Computed properties of Si6CSnGe4 (Cm)

Si6CSnGe4 was modelled from Si6CSn5 (Cm; itself made from Si by substitution) by replacing 80% of the Sn by Ge in an ordered pattern.

Method
We optimised the atoms and lattice with plane-wave PBE in VASP, keeping the symmetry. For comparison we relaxed it with the machine-learned potential SevenNet-0.

Computing times, on virtual CPUs of a shared server
Method | k-points | One run
PBE (VASP) | 9×3×9 | 2.7 min on 6 CPUs
r2SCAN (VASP) | 9×3×9 | 3.8 min on 8 CPUs
SevenNet-0 | n/a | under 1 s on 1 CPU
One run is the wall time to compute the 12-atom cell from scratch, at fixed geometry with those k-points, plus any analysis of its bands, orbitals and charges, which differs between methods.

An atom moved by 0.9 Å as the cell relaxed, so its bonds may not be those that it was built with. The cell's proportions changed by 59% as it relaxed. The density of states is a broadened average over interpolated bands, and can be 20% or more from the value at the Fermi level itself. The formation energy's elemental references include diamond-cubic C.

Properties
Property | PBE | SevenNet-0
Formation energy (eV/atom) | 0.212 | 0.178
Volume per atom (Å³) | 20.41 | 20.23
Bulk modulus (GPa) | n/a | 70
Density of states within 0.4 eV of E_F (states/eV per atom) | 0.13 | n/a

It has no band gap in PBE.

Stability
At 0 K, SevenNet-0 finds no imaginary vibration in a supercell of 24 atoms. In PBE it is unstable against its elements.

Structure
data_Si6CSnGe4
_symmetry_space_group_name_H-M 'Cm'
_symmetry_Int_Tables_number 8
_cell_length_a 16.82
_cell_length_b 3.832
_cell_length_c 7.791
_cell_angle_alpha 90
_cell_angle_beta 102.77
_cell_angle_gamma 90
loop_
_atom_site_label
_atom_site_fract_x
_atom_site_fract_y
_atom_site_fract_z
C1 0.5856 0 0.0609
Si1 0.251 0 0.3499
Si2 0.2335 0 0.8884
Si3 0.1448 0 0.0849
Si4 0.9261 0 0.197
Si5 0.8363 0 0.3874
Si6 0.5099 0 0.2184
Ge1 0.1761 0 0.5793
Sn1 0.912 0 0.7142
Ge2 0.8189 0 0.939
Ge3 0.585 0 0.5319
Ge4 0.5207 0 0.7988